Crystal record: Sc4NiPd2Zn (R-3m)

This crystal was modelled from Sc4PtPd2Zn (R-3m) by replacing Pt by Ni.

We optimised the atoms and lattice with plane-wave r2SCAN in our DFT code, keeping the symmetry. For comparison we relaxed it with the hybrid HSE06 (our DFT code), PBEsol (our DFT code) and the hybrid HISS+SOC (our DFT code).

Computing times, on virtual CPUs of a shared AMD EPYC server
Method | k-points | One run
r2SCAN (our DFT code) | 9×9×9 | 75 s on 1 CPU
PBEsol (our DFT code) | 9×9×9 | 51 s on 1 CPU
mBEEF (VASP) | 9×9×9 | not given
r2SCAN+rVV10 (our DFT code) | 9×9×9 | 48 s on 1 CPU
HSE06 (our DFT code) | 7×7×7 | 56 s on 8 CPUs
HISS+SOC (our DFT code) | 7×7×7 | 5.3 min on 16 CPUs
One run is the wall time to compute the 8-atom cell from scratch, at fixed geometry with those k-points, plus any analysis of its bands, orbitals and charges, which differs between methods.

The properties listed below are for a state with no moment on Ni. HSE06 tends to make a metal's bands too wide and its moments too large, so a GGA is often nearer to measurement. HISS+SOC tends to make a metal's bands too wide and its moments too large, so a GGA is often nearer to measurement. HISS is a doubly range-separated hybrid on PBE, with exact exchange only at middle range. The density of states is a broadened average over interpolated bands, and can be 20% or more from the value at the Fermi level itself.

Trigonal, R-3m (No. 166, hexagonal axes), with a = 4.629 Å, c = 22.617 Å
Sc 6c (0, 0, 0.1206), 6c (0, 0, 0.3713)
Zn 3b (0, 0, 1/2)
Pd 6c (0, 0, 0.2474)
Ni 3a (0, 0, 0)

Property | r2SCAN | HSE06 | PBEsol | HISS+SOC
Formation energy (eV/atom) | −0.677 | −0.738 | −0.655 | n/a
Volume per atom (Å³) | 17.49 | 17.69 | 17.06 | 17.66
Bulk modulus (GPa) | 109 | 105 | 112 | n/a
Density of states at E_F (states/eV per atom) | 0.67 | 0.55 | 0.74 | 0.49
Shear modulus (GPa) | 33 | 29 | 34 | n/a
Debye temperature from elasticity (K) | 300 | 283 | 305 | n/a
Highest phonon at Γ (cm⁻¹) | n/a | 248 | 245 | n/a

It has no band gap in r2SCAN. It has none in HSE06 or HISS+SOC either.

At 0 K, PBEsol finds no imaginary vibration at the zone centre.